Relaxed structures: BaSrNb2O6

One point defect at a time was put into BaSrNb2O6: O vacancy (6-fold site); Sr interstitial. The perfect cell has 30 atoms. Its lattice was held, and the atoms relaxed.

BaSrNb2O6 (P4/mmm), relaxed in PBE:
{"group": "P4/mmm", "cell": {"a": 5.791, "c": 4.083}, "sites": [["Ba", "1a", 0, 0, 0], ["Nb", "2e", 0, 0.5, 0.5], ["O", "2f", 0, 0.5, 0], ["O", "4k", 0.2536, 0.2536, 0.5], ["Sr", "1c", 0.5, 0.5, 0]]}

A neutral O vacancy (6-fold site) in BaSrNb2O6 (P4/mmm), 30-atom cell, relaxed in PBE:
29
Lattice="5.7914 0 4.0827 0 5.7914 4.0827 -5.7914 -5.7914 4.0827" pbc="T T T"
Nb 0.003 0 2.039
O -1.463 -1.433 2.053
O -2.866 -2.948 4.087
Sr -2.889 0.006 4.08
O 0.04 -0.019 4.083
Sr 2.885 -0.01 4.095
O 5.737 0.032 4.078
O 2.928 2.842 4.078
Ba 0.004 2.899 4.076
O -4.295 -4.386 6.118
Nb -2.886 -2.911 6.123
Nb 2.891 -2.896 6.128
O -1.437 -1.463 6.118
O -4.305 -1.409 6.13
Nb 0 -0.005 6.128
O -1.494 1.402 6.066
O 1.462 1.433 6.136
Nb 2.896 2.899 6.121
O 1.465 4.361 6.061
O 1.493 -1.402 6.181
O 4.333 1.437 6.182
Ba 0.008 -2.888 8.18
Sr -2.903 -0.007 8.151
O -0.052 0.03 8.17
Ba 0.003 2.899 8.159
O 2.877 2.936 8.166
O -1.49 -1.399 10.201
Nb -0.015 0.01 10.206
O 1.433 1.459 10.201

A neutral Sr interstitial in BaSrNb2O6 (P4/mmm), 30-atom cell, relaxed in PBE:
{"group": "C2/m", "cell": {"a": 11.565, "b": 8.19, "c": 9.151, "beta": 108.59}, "sites": [["Ba", "2c", 0, 0, 0.5], ["Ba", "4i", 0.2224, 0.5, 0.2245], ["Nb", "4f", 0.25, 0.25, 0.5], ["Nb", "8j", 0.082, 0.2504, 0.83], ["O", "4e", 0.25, 0.25, 0], ["O", "4g", 0, 0.2147, 0], ["O", "4i", 0.0722, 0, 0.8203], ["O", "4i", 0.0984, 0.5, 0.8145], ["O", "4i", 0.2426, 0, 0.4811], ["O", "8j", 0.0873, 0.2594, 0.3296], ["O", "8j", 0.1555, 0.2521, 0.654], ["Sr", "2b", 0, 0.5, 0], ["Sr", "2d", 0, 0.5, 0.5], ["Sr", "4i", 0.1629, 0, 0.1626]]}
